Computed properties of Cu2ZnSiS2Te2 (Fmm2)

The starting structure is a calculated one from the Open Quantum Materials Database.

HSE06: hybrid DFT (our DFT code), gave the structure
r2SCAN: meta-GGA DFT (our DFT code), relaxed for itself
PET-MAD-S 1.6+D3(BJ): machine-learned potential, relaxed for itself

Computing times, on virtual CPUs of a shared AMD EPYC server
Method | k-points | One run
HSE06 (our DFT code) | 5×5×5 | 64 s on 4 CPUs
r2SCAN (our DFT code) | 5×5×5 | 61 s on 1 CPU
SCAN (GPAW) | 5×5×5 | not given
TASK (GPAW) | 5×5×5 | not given
M11 (VASP) | 3×3×3 | not given
PET-MAD-S 1.6+D3(BJ) | n/a | under 1 s on 1 CPU
One run is the wall time to compute the 8-atom cell from scratch, at fixed geometry with those k-points, plus any analysis of its bands, orbitals and charges, which differs between methods.

Spin-orbit coupling is left out of the properties listed below, though the crystal holds Te. The formation energy's elemental references include the S8 molecule.

Band gap (eV): HSE06 gives 1.01, r2SCAN gives 0.42
Formation energy (eV/atom): HSE06 gives −0.441, r2SCAN gives −0.392, PET-MAD-S 1.6+D3(BJ) gives −0.417
Volume per atom (Å³): HSE06 gives 22.41, r2SCAN gives 22.03, PET-MAD-S 1.6+D3(BJ) gives 21.62
Bulk modulus (GPa): PET-MAD-S 1.6+D3(BJ) gives 69
Harmonic-mean electron mass (m_e): r2SCAN gives 0.299

In HSE06 the gap is direct. M11 typically makes a semiconductor's gap 4.2 eV too wide. The hybrid M11 in the program VASP disagrees on the band gap, giving 5.60 eV. Local-orbital LDA in the program CP2K disagrees on the band gap, giving 0.02 eV.

At 0 K, HSE06 finds no imaginary vibration at the zone centre.

The crystal is orthorhombic (Fmm2). Its primitive cell in POSCAR format:
Cu2ZnSiS2Te2
1.0
0 4.0541 5.6256
3.9296 0 5.6256
3.9296 4.0541 0
Si S Cu Zn Te
1 2 2 1 2
Direct
0.2881 0.2881 0.7119
0.6268 0.1723 0.3732
0.1723 0.6268 0.8277
0.5005 0.5005 0.9995
0.0005 0.0005 0.4995
0.7875 0.7875 0.2125
0.3904 0.9098 0.0902
0.9098 0.3904 0.6096